Relaxed structures: Sr5PtAg2

The amount of Cd in Sr5PtAg2 was varied, by putting it in place of one Ag atom in cells of 32 and 16 atoms. In each cell the atoms and the lattice relaxed.

Sr5PtAg2 (C2/c), relaxed in r2SCAN:
{"group": "C2/c", "cell": {"a": 18.414, "b": 7.569, "c": 8.419, "beta": 97.6}, "sites": [["Ag", "8f", 0.1003, 0.2085, 0.5712], ["Pt", "4c", 0.25, 0.25, 0], ["Sr", "4e", 0, 0.0746, 0.25], ["Sr", "8f", 0.096, 0.3881, 0.9236], ["Sr", "8f", 0.217, 0.0766, 0.3059]]}

Sr5PtAg2 (C2/c), relaxed in PBEsol:
{"group": "C2/c", "cell": {"a": 18.026, "b": 7.418, "c": 8.343, "beta": 97.62}, "sites": [["Ag", "8f", 0.1008, 0.2072, 0.5731], ["Pt", "4c", 0.25, 0.25, 0], ["Sr", "4e", 0, 0.0768, 0.25], ["Sr", "8f", 0.0948, 0.3863, 0.9239], ["Sr", "8f", 0.2177, 0.0803, 0.3077]]}

Sr5PtAg2 (C2/c), relaxed in HSE06:
{"group": "C2/c", "cell": {"a": 18.613, "b": 7.606, "c": 8.525, "beta": 97.63}, "sites": [["Ag", "8f", 0.101, 0.2065, 0.5717], ["Pt", "4c", 0.25, 0.25, 0], ["Sr", "4e", 0, 0.0777, 0.25], ["Sr", "8f", 0.0967, 0.3854, 0.9249], ["Sr", "8f", 0.2181, 0.0765, 0.3052]]}

Sr5PtAg2 (C2/c), relaxed in HISS:
{"group": "C2/c", "cell": {"a": 18.715, "b": 7.629, "c": 8.54, "beta": 97.64}, "sites": [["Ag", "8f", 0.1012, 0.2064, 0.5713], ["Pt", "4c", 0.25, 0.25, 0], ["Sr", "4e", 0, 0.0781, 0.25], ["Sr", "8f", 0.0971, 0.3851, 0.925], ["Sr", "8f", 0.2181, 0.0756, 0.3046]]}

Cd substituting for Ag in Sr5PtAg2 (C2/c), 12.5% Cd, relaxed in r2SCAN:
32
Lattice="-9.2208 3.7834 0.0055 1.1266 7.5944 -8.3731 1.108 -7.5842 -8.3665" pbc="T T T"
Sr -1.997 0.562 -15.108
Sr 1.928 0.545 -14.72
Sr -3.289 4.348 -14.227
Sr -5.697 0.884 -13.17
Ag -0.088 -1.578 -13.148
Pt -2.928 1.9 -12.554
Cd -5.75 5.378 -11.985
Sr -0.17 2.939 -11.919
Sr -2.552 -0.581 -10.94
Sr 1.369 -0.591 -10.432
Sr -3.863 3.172 -9.963
Ag -0.693 -5.994 -8.977
Sr -6.239 -0.857 -8.989
Ag -0.669 1.578 -8.966
Sr -6.265 6.739 -8.943
Pt -3.476 -1.887 -8.378
Pt -3.506 5.678 -8.376
Ag -6.333 2.222 -7.764
Ag -6.323 9.797 -7.777
Sr -0.733 -2.944 -7.724
Sr -0.76 4.632 -7.73
Sr -3.103 0.567 -6.722
Sr 0.827 0.593 -6.273
Sr -4.434 4.372 -5.802
Ag -1.188 -1.584 -4.779
Sr -6.802 0.93 -4.826
Pt -4.032 1.904 -4.172
Ag -6.9 5.381 -3.586
Sr -1.286 2.953 -3.538
Sr -3.667 -0.587 -2.556
Sr 0.273 -0.556 -2.091
Sr -4.992 3.216 -1.621

Cd substituting for Ag in Sr5PtAg2 (C2/c), 12.5% Cd, relaxed in PBEsol:
32
Lattice="-9.0333 3.7071 0.015 1.113 7.4426 -8.3 1.0958 -7.4274 -8.2884" pbc="T T T"
Sr -1.951 0.581 -14.983
Sr 1.91 0.56 -14.588
Sr -3.187 4.297 -14.094
Ag -0.07 -1.525 -13.042
Sr -5.595 0.879 -13.047
Pt -2.869 1.875 -12.442
Sr -0.144 2.869 -11.813
Cd -5.598 5.245 -11.846
Sr -2.495 -0.588 -10.864
Sr 1.35 -0.595 -10.33
Sr -3.763 3.072 -9.845
Ag -0.673 -5.878 -8.908
Sr -6.119 -0.844 -8.901
Ag -0.648 1.539 -8.894
Sr -6.16 6.59 -8.85
Pt -3.386 -1.835 -8.306
Pt -3.435 5.563 -8.305
Sr -0.683 -2.869 -7.653
Ag -6.192 2.189 -7.666
Sr -0.719 4.557 -7.663
Ag -6.175 9.609 -7.684
Sr -3.041 0.586 -6.666
Sr 0.815 0.595 -6.213
Sr -4.33 4.31 -5.733
Sr -6.681 0.923 -4.766
Ag -1.167 -1.542 -4.744
Pt -3.947 1.867 -4.126
Sr -1.235 2.885 -3.506
Ag -6.746 5.26 -3.534
Sr -3.588 -0.598 -2.538
Sr 0.274 -0.559 -2.067
Sr -4.879 3.127 -1.585

Cd substituting for Ag in Sr5PtAg2 (C2/c), 12.5% Cd, relaxed in HSE06:
32
Lattice="-9.3124 3.8085 0.0053 1.1374 7.6443 -8.4712 1.1201 -7.6314 -8.462" pbc="T T T"
Sr -2.037 0.567 -15.278
Sr 1.953 0.578 -14.889
Sr -3.304 4.381 -14.395
Ag -0.096 -1.571 -13.303
Sr -5.743 0.912 -13.315
Pt -2.959 1.917 -12.7
Sr -0.179 2.934 -12.069
Cd -5.801 5.399 -12.118
Sr -2.596 -0.577 -11.061
Sr 1.387 -0.614 -10.553
Sr -3.882 3.201 -10.085
Ag -0.713 -6.04 -9.083
Sr -6.29 -0.876 -9.084
Ag -0.684 1.577 -9.07
Sr -6.317 6.757 -9.038
Pt -3.51 -1.896 -8.474
Pt -3.539 5.716 -8.472
Ag -6.379 2.25 -7.85
Ag -6.376 9.868 -7.867
Sr -0.75 -2.941 -7.826
Sr -0.772 4.686 -7.831
Sr -3.155 0.572 -6.795
Sr 0.835 0.613 -6.343
Sr -4.459 4.399 -5.874
Sr -6.86 0.945 -4.871
Ag -1.215 -1.588 -4.835
Pt -4.075 1.917 -4.22
Sr -1.309 2.955 -3.59
Ag -6.955 5.408 -3.626
Sr -3.726 -0.587 -2.58
Sr 0.276 -0.58 -2.115
Sr -5.024 3.241 -1.646

Cd substituting for Ag in Sr5PtAg2 (C2/c), 12.5% Cd, relaxed in HISS:
32
Lattice="-9.3565 3.8216 0.0023 1.14 7.6708 -8.484 1.1222 -7.6587 -8.4755" pbc="T T T"
Sr -2.052 0.562 -15.299
Sr 1.957 0.583 -14.91
Sr -3.327 4.389 -14.418
Ag -0.106 -1.578 -13.32
Sr -5.766 0.919 -13.336
Pt -2.973 1.922 -12.72
Sr -0.186 2.94 -12.088
Cd -5.835 5.422 -12.144
Sr -2.613 -0.573 -11.073
Sr 1.392 -0.616 -10.572
Sr -3.903 3.223 -10.11
Ag -0.725 -6.061 -9.094
Sr -6.318 -0.883 -9.099
Ag -0.697 1.582 -9.08
Sr -6.341 6.776 -9.056
Pt -3.532 -1.905 -8.487
Pt -3.555 5.736 -8.484
Ag -6.406 2.258 -7.871
Ag -6.406 9.9 -7.886
Sr -0.763 -2.948 -7.84
Sr -0.782 4.704 -7.844
Sr -3.174 0.567 -6.804
Sr 0.837 0.618 -6.353
Sr -4.481 4.407 -5.889
Sr -6.887 0.946 -4.883
Ag -1.228 -1.596 -4.84
Pt -4.096 1.923 -4.228
Sr -1.323 2.962 -3.597
Ag -6.983 5.429 -3.638
Sr -3.749 -0.584 -2.583
Sr 0.276 -0.586 -2.12
Sr -5.048 3.259 -1.654

Cd substituting for Ag in Sr5PtAg2 (C2/c), 25% Cd, relaxed in r2SCAN:
16
Lattice="0.0236 7.5992 -0.0033 -1.1202 -0.0071 8.3985 9.2435 -3.771 -0.0047" pbc="T T T"
Sr 7.38 0.854 0.642
Ag 1.802 6.032 0.595
Sr 5.024 4.362 1.651
Sr 8.924 -3.218 2.022
Sr 3.714 0.563 2.521
Ag 6.956 2.233 3.597
Sr 1.323 4.777 3.566
Pt 4.085 -1.879 4.207
Sr 6.842 -0.839 4.837
Cd 1.235 1.598 4.76
Sr 4.463 3.223 5.814
Sr 8.393 3.237 6.323
Sr 3.139 -0.606 6.796
Ag 6.296 -2.197 7.78
Sr 0.749 2.947 7.832
Pt 3.521 1.906 8.377

Cd substituting for Ag in Sr5PtAg2 (C2/c), 25% Cd, relaxed in PBEsol:
16
Lattice="0.0215 7.4324 -0.01 -1.1108 -0.0142 8.3353 9.058 -3.6903 -0.0159" pbc="T T T"
Sr 7.247 0.849 0.624
Ag 1.771 5.911 0.607
Sr 4.908 4.293 1.614
Sr 8.744 -3.129 1.998
Sr 3.651 0.582 2.494
Ag 6.809 2.197 3.543
Sr 1.26 4.673 3.532
Pt 3.98 -1.832 4.166
Cd 1.224 1.524 4.746
Sr 6.703 -0.837 4.789
Sr 4.366 3.123 5.735
Sr 8.214 3.135 6.271
Sr 3.075 -0.639 6.763
Ag 6.16 -2.169 7.697
Sr 0.694 2.865 7.766
Pt 3.434 1.863 8.287

Cd substituting for Ag in Sr5PtAg2 (C2/c), 25% Cd, relaxed in HSE06:
16
Lattice="0.0277 7.6159 -0.006 -1.1336 -0.0107 8.5146 9.3472 -3.7747 -0.0041" pbc="T T T"
Sr 7.454 0.882 0.638
Ag 1.84 6.063 0.607
Sr 5.065 4.381 1.678
Sr 9.028 -3.194 2.053
Sr 3.772 0.575 2.55
Ag 7.028 2.258 3.643
Sr 1.354 4.795 3.62
Pt 4.123 -1.878 4.264
Cd 1.253 1.574 4.833
Sr 6.904 -0.865 4.893
Sr 4.497 3.231 5.896
Sr 8.494 3.218 6.412
Sr 3.19 -0.605 6.885
Ag 6.357 -2.221 7.884
Sr 0.773 2.927 7.942
Pt 3.564 1.913 8.492

Cd substituting for Ag in Sr5PtAg2 (C2/c), 25% Cd, relaxed in HISS:
16
Lattice="0.0289 7.634 -0.005 -1.1364 -0.0098 8.5301 9.3942 -3.7823 -0.0014" pbc="T T T"
Sr 7.486 0.888 0.642
Ag 1.855 6.08 0.604
Sr 5.092 4.388 1.686
Sr 9.075 -3.196 2.061
Sr 3.791 0.573 2.56
Sr 1.374 4.808 3.628
Ag 7.059 2.265 3.656
Pt 4.15 -1.883 4.275
Cd 1.258 1.582 4.839
Sr 6.939 -0.869 4.904
Sr 4.517 3.242 5.914
Sr 8.541 3.226 6.423
Sr 3.208 -0.596 6.891
Ag 6.385 -2.227 7.904
Sr 0.79 2.932 7.956
Pt 3.585 1.918 8.514
